Relaxed structures: In4N3P

Biaxial strain was applied to In4N3P in the (001) plane. Positive strain is tensile. Indices refer to the conventional cell of the ordered crystal (Cm). The atoms and the rest of the lattice relaxed, so that the only stress is the imposed one.

In4N3P (Cm), relaxed in PBEsol (Quantum ESPRESSO):
{"group": "Cm", "cell": {"a": 11.949, "b": 7.344, "c": 8.738, "beta": 132.9}, "sites": [["In", "2a", 0.304, 0, 0.6605], ["In", "2a", 0.3649, 0.5, 0.7028], ["In", "2a", 0.3955, 0, 0.3054], ["In", "2a", 0.4077, 0.5, 0.3282], ["In", "4b", 0.0826, 0.2288, 0.152], ["In", "4b", 0.1833, 0.2385, 0.8481], ["N", "2a", 0.0379, 0, 0.6744], ["N", "2a", 0.0913, 0, 0.3237], ["N", "4b", 0.269, 0.2482, 0.16], ["N", "4b", 0.3593, 0.2531, 0.8386], ["P", "2a", 0.0115, 0.5, 0.6664], ["P", "2a", 0.1187, 0.5, 0.3412]]}

In4N3P (Cm), relaxed in N12 (VASP):
{"group": "Cm", "cell": {"a": 11.933, "b": 7.346, "c": 8.731, "beta": 132.93}, "sites": [["In", "2a", 0.0916, 0, 0.6715], ["In", "2a", 0.1032, 0.5, 0.6931], ["In", "2a", 0.1379, 0, 0.2993], ["In", "2a", 0.1938, 0.5, 0.3383], ["In", "4b", 0.3177, 0.262, 0.1525], ["In", "4b", 0.4172, 0.2709, 0.8478], ["N", "2a", 0.4075, 0.5, 0.6756], ["N", "2a", 0.4633, 0.5, 0.3256], ["N", "4b", 0.1412, 0.247, 0.1615], ["N", "4b", 0.2305, 0.2524, 0.8396], ["P", "2a", 0.3824, 0, 0.661], ["P", "2a", 0.487, 0, 0.3329]]}

In4N3P (Cm), +0.8% biaxial strain in the (001) plane, relaxed in r2SCAN (VASP):
{"group": "Cm", "cell": {"a": 12.108, "b": 7.446, "c": 8.786, "beta": 133.38}, "sites": [["In", "2a", 0.3063, 0, 0.662], ["In", "2a", 0.3624, 0.5, 0.7], ["In", "2a", 0.3961, 0, 0.3077], ["In", "2a", 0.4085, 0.5, 0.3275], ["In", "4b", 0.0834, 0.2288, 0.1524], ["In", "4b", 0.1834, 0.2374, 0.8476], ["N", "2a", 0.0372, 0, 0.6752], ["N", "2a", 0.0917, 0, 0.3228], ["N", "4b", 0.2698, 0.2475, 0.1619], ["N", "4b", 0.358, 0.2534, 0.8368], ["P", "2a", 0.0142, 0.5, 0.6712], ["P", "2a", 0.1147, 0.5, 0.3362]]}

In4N3P (Cm), +0.8% biaxial strain in the (001) plane, relaxed in PBEsol (Quantum ESPRESSO):
{"group": "Cm", "cell": {"a": 12.045, "b": 7.403, "c": 8.735, "beta": 133.35}, "sites": [["In", "2a", 0.0919, 0, 0.6725], ["In", "2a", 0.1044, 0.5, 0.6931], ["In", "2a", 0.1365, 0, 0.2989], ["In", "2a", 0.1945, 0.5, 0.3386], ["In", "4b", 0.3163, 0.2626, 0.1523], ["In", "4b", 0.4166, 0.2714, 0.8478], ["N", "2a", 0.4089, 0.5, 0.6775], ["N", "2a", 0.4626, 0.5, 0.3248], ["N", "4b", 0.1419, 0.2467, 0.1632], ["N", "4b", 0.2303, 0.2522, 0.8382], ["P", "2a", 0.3847, 0, 0.6628], ["P", "2a", 0.4861, 0, 0.3288]]}

In4N3P (Cm), +0.8% biaxial strain in the (001) plane, relaxed in N12 (VASP):
{"group": "Cm", "cell": {"a": 12.029, "b": 7.405, "c": 8.731, "beta": 133.37}, "sites": [["In", "2a", 0.3076, 0, 0.6627], ["In", "2a", 0.3611, 0.5, 0.6994], ["In", "2a", 0.3969, 0, 0.3079], ["In", "2a", 0.4088, 0.5, 0.3279], ["In", "4b", 0.0835, 0.2289, 0.1526], ["In", "4b", 0.1826, 0.2372, 0.8471], ["N", "2a", 0.0364, 0, 0.6752], ["N", "2a", 0.0923, 0, 0.3234], ["N", "4b", 0.27, 0.2473, 0.162], ["N", "4b", 0.3577, 0.2531, 0.8369], ["P", "2a", 0.0148, 0.5, 0.671], ["P", "2a", 0.1146, 0.5, 0.3354]]}

In4N3P (Cm), +1.6% biaxial strain in the (001) plane, relaxed in r2SCAN (VASP):
{"group": "Cm", "cell": {"a": 12.204, "b": 7.506, "c": 8.788, "beta": 133.81}, "sites": [["In", "2a", 0.0913, 0, 0.6731], ["In", "2a", 0.1038, 0.5, 0.6912], ["In", "2a", 0.1388, 0, 0.3013], ["In", "2a", 0.1923, 0.5, 0.3369], ["In", "4b", 0.3163, 0.2635, 0.1528], ["In", "4b", 0.4159, 0.2714, 0.8473], ["N", "2a", 0.4085, 0.5, 0.6782], ["N", "2a", 0.4632, 0.5, 0.3241], ["N", "4b", 0.1432, 0.2465, 0.1649], ["N", "4b", 0.2297, 0.2529, 0.8366], ["P", "2a", 0.3883, 0, 0.6676], ["P", "2a", 0.4838, 0, 0.3247]]}

In4N3P (Cm), +1.6% biaxial strain in the (001) plane, relaxed in PBEsol (Quantum ESPRESSO):
{"group": "Cm", "cell": {"a": 12.14, "b": 7.462, "c": 8.736, "beta": 133.79}, "sites": [["In", "2a", 0.0916, 0, 0.6732], ["In", "2a", 0.1041, 0.5, 0.6916], ["In", "2a", 0.1378, 0, 0.3004], ["In", "2a", 0.1931, 0.5, 0.3375], ["In", "4b", 0.3159, 0.2636, 0.1526], ["In", "4b", 0.4159, 0.2716, 0.8476], ["N", "2a", 0.4091, 0.5, 0.6785], ["N", "2a", 0.463, 0.5, 0.3241], ["N", "4b", 0.1431, 0.2466, 0.165], ["N", "4b", 0.2297, 0.2526, 0.8366], ["P", "2a", 0.388, 0, 0.6669], ["P", "2a", 0.484, 0, 0.3243]]}

In4N3P (Cm), +1.6% biaxial strain in the (001) plane, relaxed in N12 (VASP):
{"group": "Cm", "cell": {"a": 12.124, "b": 7.464, "c": 8.734, "beta": 133.8}, "sites": [["In", "2a", 0.309, 0, 0.6638], ["In", "2a", 0.36, 0.5, 0.6982], ["In", "2a", 0.397, 0, 0.309], ["In", "2a", 0.4091, 0.5, 0.3274], ["In", "4b", 0.0842, 0.2288, 0.1529], ["In", "4b", 0.1829, 0.2365, 0.8467], ["N", "2a", 0.0362, 0, 0.6759], ["N", "2a", 0.0922, 0, 0.3225], ["N", "4b", 0.2705, 0.2469, 0.1634], ["N", "4b", 0.3566, 0.2532, 0.8353], ["P", "2a", 0.0166, 0.5, 0.6748], ["P", "2a", 0.1116, 0.5, 0.3319]]}

In4N3P (Cm), +2.4% biaxial strain in the (001) plane, relaxed in r2SCAN (VASP):
{"group": "Cm", "cell": {"a": 12.3, "b": 7.565, "c": 8.791, "beta": 134.24}, "sites": [["In", "2a", 0.0911, 0, 0.6736], ["In", "2a", 0.1036, 0.5, 0.6901], ["In", "2a", 0.14, 0, 0.3026], ["In", "2a", 0.191, 0.5, 0.3358], ["In", "4b", 0.316, 0.2643, 0.1532], ["In", "4b", 0.4152, 0.2716, 0.847], ["N", "2a", 0.4087, 0.5, 0.6792], ["N", "2a", 0.4634, 0.5, 0.3233], ["N", "4b", 0.1442, 0.2464, 0.1664], ["N", "4b", 0.2291, 0.2533, 0.8351], ["P", "2a", 0.3912, 0, 0.6712], ["P", "2a", 0.4819, 0, 0.3207]]}

In4N3P (Cm), +2.4% biaxial strain in the (001) plane, relaxed in PBEsol (Quantum ESPRESSO):
{"group": "Cm", "cell": {"a": 12.236, "b": 7.521, "c": 8.738, "beta": 134.24}, "sites": [["In", "2a", 0.3082, 0, 0.6635], ["In", "2a", 0.3608, 0.5, 0.698], ["In", "2a", 0.3961, 0, 0.3099], ["In", "2a", 0.4085, 0.5, 0.3261], ["In", "4b", 0.0848, 0.2281, 0.1526], ["In", "4b", 0.1845, 0.2354, 0.8471], ["N", "2a", 0.0367, 0, 0.6767], ["N", "2a", 0.0907, 0, 0.3204], ["N", "4b", 0.2709, 0.2469, 0.165], ["N", "4b", 0.3557, 0.2535, 0.8333], ["P", "2a", 0.0182, 0.5, 0.6803], ["P", "2a", 0.1088, 0.5, 0.329]]}

In4N3P (Cm), +2.4% biaxial strain in the (001) plane, relaxed in N12 (VASP):
{"group": "Cm", "cell": {"a": 12.22, "b": 7.523, "c": 8.738, "beta": 134.22}, "sites": [["In", "2a", 0.3102, 0, 0.6648], ["In", "2a", 0.3589, 0.5, 0.6969], ["In", "2a", 0.397, 0, 0.3099], ["In", "2a", 0.4094, 0.5, 0.3269], ["In", "4b", 0.0848, 0.2287, 0.1532], ["In", "4b", 0.1831, 0.2358, 0.8463], ["N", "2a", 0.0361, 0, 0.6766], ["N", "2a", 0.0922, 0, 0.3216], ["N", "4b", 0.2709, 0.2465, 0.1648], ["N", "4b", 0.3556, 0.2533, 0.8338], ["P", "2a", 0.0184, 0.5, 0.6787], ["P", "2a", 0.1087, 0.5, 0.3283]]}

In4N3P (Cm), +2.4% biaxial strain in the (001) plane, other dimensions held, relaxed in r2SCAN (VASP):
{"group": "Cm", "cell": {"a": 12.3, "b": 7.565, "c": 8.886, "beta": 133.62}, "sites": [["In", "2a", 0.3089, 0, 0.6636], ["In", "2a", 0.3602, 0.5, 0.6988], ["In", "2a", 0.3953, 0, 0.3075], ["In", "2a", 0.4096, 0.5, 0.3275], ["In", "4b", 0.0836, 0.2291, 0.1523], ["In", "4b", 0.1833, 0.2361, 0.8474], ["N", "2a", 0.0366, 0, 0.6761], ["N", "2a", 0.0928, 0, 0.3229], ["N", "4b", 0.2697, 0.2467, 0.1622], ["N", "4b", 0.3574, 0.2532, 0.8365], ["P", "2a", 0.0163, 0.5, 0.6732], ["P", "2a", 0.1123, 0.5, 0.3334]]}

In4N3P (Cm), +2.4% biaxial strain in the (001) plane, other dimensions held, relaxed in PBEsol (Quantum ESPRESSO):
{"group": "Cm", "cell": {"a": 12.236, "b": 7.521, "c": 8.836, "beta": 133.58}, "sites": [["In", "2a", 0.3083, 0, 0.6631], ["In", "2a", 0.361, 0.5, 0.6996], ["In", "2a", 0.3949, 0, 0.307], ["In", "2a", 0.4093, 0.5, 0.3275], ["In", "4b", 0.0836, 0.2288, 0.1521], ["In", "4b", 0.1837, 0.2359, 0.8476], ["N", "2a", 0.0367, 0, 0.6761], ["N", "2a", 0.0923, 0, 0.3227], ["N", "4b", 0.2696, 0.247, 0.1621], ["N", "4b", 0.3575, 0.2531, 0.8365], ["P", "2a", 0.0162, 0.5, 0.6734], ["P", "2a", 0.1126, 0.5, 0.3341]]}

In4N3P (Cm), +2.4% biaxial strain in the (001) plane, other dimensions held, relaxed in N12 (VASP):
{"group": "Cm", "cell": {"a": 12.22, "b": 7.523, "c": 8.829, "beta": 133.61}, "sites": [["In", "2a", 0.3101, 0, 0.6643], ["In", "2a", 0.359, 0.5, 0.6979], ["In", "2a", 0.3959, 0, 0.3079], ["In", "2a", 0.4102, 0.5, 0.328], ["In", "4b", 0.0837, 0.2295, 0.1526], ["In", "4b", 0.1825, 0.2363, 0.8469], ["N", "2a", 0.0362, 0, 0.6762], ["N", "2a", 0.0936, 0, 0.3234], ["N", "4b", 0.2699, 0.2465, 0.1622], ["N", "4b", 0.3572, 0.253, 0.8365], ["P", "2a", 0.0167, 0.5, 0.673], ["P", "2a", 0.1119, 0.5, 0.3328]]}
